Relaxed structures: Ba3Al2Ge2

In Ba3Al2Ge2, every Al atom was replaced by Si, Zn or Ga. Each began in the structure of Ba3Al2Ge2, and the atoms and the lattice relaxed within its symmetry.

Ba3Al2Ge2 (Immm), relaxed in PBEsol (our DFT code):
{"group": "Immm", "cell": {"a": 4.3, "b": 5.033, "c": 19.887}, "sites": [["Al", "4i", 0, 0, 0.4349], ["Ba", "2a", 0, 0, 0], ["Ba", "4j", 0, 0.5, 0.3148], ["Ge", "4j", 0, 0.5, 0.1357]]}

Ba3Al2Ge2 (Immm), relaxed in LDA (VASP):
{"group": "Immm", "cell": {"a": 4.247, "b": 4.971, "c": 19.691}, "sites": [["Al", "4i", 0, 0, 0.4346], ["Ba", "2a", 0, 0, 0], ["Ba", "4j", 0, 0.5, 0.3137], ["Ge", "4j", 0, 0.5, 0.136]]}

Ba3Al2Ge2 (Immm), relaxed in OFR2 (VASP):
{"group": "Immm", "cell": {"a": 4.316, "b": 5.07, "c": 19.844}, "sites": [["Al", "4i", 0, 0, 0.435], ["Ba", "2a", 0, 0, 0], ["Ba", "4j", 0, 0.5, 0.315], ["Ge", "4j", 0, 0.5, 0.1358]]}

Ba3Al2Ge2 (Immm), relaxed in HISS (our DFT code):
{"group": "Immm", "cell": {"a": 4.338, "b": 5.165, "c": 19.935}, "sites": [["Al", "4i", 0, 0, 0.4357], ["Ba", "2a", 0, 0, 0], ["Ba", "4j", 0, 0.5, 0.3169], ["Ge", "4j", 0, 0.5, 0.1343]]}

Ba3Al2Ge2 (Immm), relaxed in HSE06 (our DFT code):
{"group": "Immm", "cell": {"a": 4.354, "b": 5.158, "c": 19.994}, "sites": [["Al", "4i", 0, 0, 0.4357], ["Ba", "2a", 0, 0, 0], ["Ba", "4j", 0, 0.5, 0.3169], ["Ge", "4j", 0, 0.5, 0.1345]]}

Ba3Si2Ge2 (Immm), relaxed in HSE06 (our DFT code):
{"group": "Immm", "cell": {"a": 4.184, "b": 5.083, "c": 19.289}, "sites": [["Ba", "2a", 0, 0, 0], ["Ba", "4j", 0, 0.5, 0.3186], ["Ge", "4j", 0, 0.5, 0.1332], ["Si", "4i", 0, 0, 0.4372]]}

Ba3Si2Ge2 (Immm), relaxed in LDA (SIESTA):
{"group": "Immm", "cell": {"a": 4.111, "b": 4.934, "c": 18.98}, "sites": [["Ba", "2a", 0, 0, 0], ["Ba", "4j", 0, 0.5, 0.3159], ["Ge", "4j", 0, 0.5, 0.1349], ["Si", "4i", 0, 0, 0.4375]]}

Ba3Zn2Ge2 (Immm), relaxed in HSE06 (our DFT code):
{"group": "Immm", "cell": {"a": 4.466, "b": 4.94, "c": 19.988}, "sites": [["Ba", "2a", 0, 0, 0], ["Ba", "4j", 0, 0.5, 0.3155], ["Ge", "4j", 0, 0.5, 0.1337], ["Zn", "4i", 0, 0, 0.4327]]}

Ba3Zn2Ge2 (Immm), relaxed in LDA (SIESTA):
{"group": "Immm", "cell": {"a": 4.328, "b": 4.762, "c": 19.106}, "sites": [["Ba", "2a", 0, 0, 0], ["Ba", "4j", 0, 0.5, 0.3128], ["Ge", "4j", 0, 0.5, 0.1326], ["Zn", "4i", 0, 0, 0.4347]]}

Ba3Ga2Ge2 (Immm), relaxed in LDA (VASP):
{"group": "Immm", "cell": {"a": 4.222, "b": 4.918, "c": 19.446}, "sites": [["Ba", "2a", 0, 0, 0], ["Ba", "4j", 0, 0.5, 0.3155], ["Ga", "4i", 0, 0, 0.4372], ["Ge", "4j", 0, 0.5, 0.1344]]}

Ba3Ga2Ge2 (Immm), relaxed in OFR2 (VASP):
{"group": "Immm", "cell": {"a": 4.285, "b": 4.997, "c": 19.605}, "sites": [["Ba", "2a", 0, 0, 0], ["Ba", "4j", 0, 0.5, 0.3168], ["Ga", "4i", 0, 0, 0.4375], ["Ge", "4j", 0, 0.5, 0.1341]]}

Ba3Ga2Ge2 (Immm), relaxed in HISS (our DFT code):
{"group": "Immm", "cell": {"a": 4.321, "b": 5.108, "c": 19.735}, "sites": [["Ba", "2a", 0, 0, 0], ["Ba", "4j", 0, 0.5, 0.3184], ["Ga", "4i", 0, 0, 0.4378], ["Ge", "4j", 0, 0.5, 0.1331]]}

Ba3Ga2Ge2 (Immm), relaxed in HSE06 (our DFT code):
{"group": "Immm", "cell": {"a": 4.345, "b": 5.102, "c": 19.829}, "sites": [["Ba", "2a", 0, 0, 0], ["Ba", "4j", 0, 0.5, 0.3183], ["Ga", "4i", 0, 0, 0.4376], ["Ge", "4j", 0, 0.5, 0.1337]]}

Ba3Ga2Ge2 (Immm), held on the lattice of Ba3Al2Ge2, relaxed in PBEsol (our DFT code):
{"group": "Immm", "cell": {"a": 4.3, "b": 5.033, "c": 19.887}, "sites": [["Ba", "2a", 0, 0, 0], ["Ba", "4j", 0, 0.5, 0.3176], ["Ga", "4i", 0, 0, 0.4375], ["Ge", "4j", 0, 0.5, 0.1338]]}

Ba3Ga2Ge2 (Immm), held on the lattice of Ba3Al2Ge2, relaxed in r2SCAN (our DFT code):
{"group": "Immm", "cell": {"a": 4.35, "b": 5.159, "c": 20.021}, "sites": [["Ba", "2a", 0, 0, 0], ["Ba", "4j", 0, 0.5, 0.3187], ["Ga", "4i", 0, 0, 0.4379], ["Ge", "4j", 0, 0.5, 0.1332]]}

Ba3Ga2Ge2 (Immm), held on the lattice of Ba3Al2Ge2, relaxed in HSE06 (our DFT code):
{"group": "Immm", "cell": {"a": 4.354, "b": 5.159, "c": 19.993}, "sites": [["Ba", "2a", 0, 0, 0], ["Ba", "4j", 0, 0.5, 0.3191], ["Ga", "4i", 0, 0, 0.4378], ["Ge", "4j", 0, 0.5, 0.1333]]}

Ba3Ga2Ge2 (Immm), held on the lattice of Ba3Al2Ge2, relaxed in LDA (SIESTA):
{"group": "Immm", "cell": {"a": 4.264, "b": 4.968, "c": 19.685}, "sites": [["Ba", "2a", 0, 0, 0], ["Ba", "4j", 0, 0.5, 0.3168], ["Ga", "4i", 0, 0, 0.4373], ["Ge", "4j", 0, 0.5, 0.1349]]}
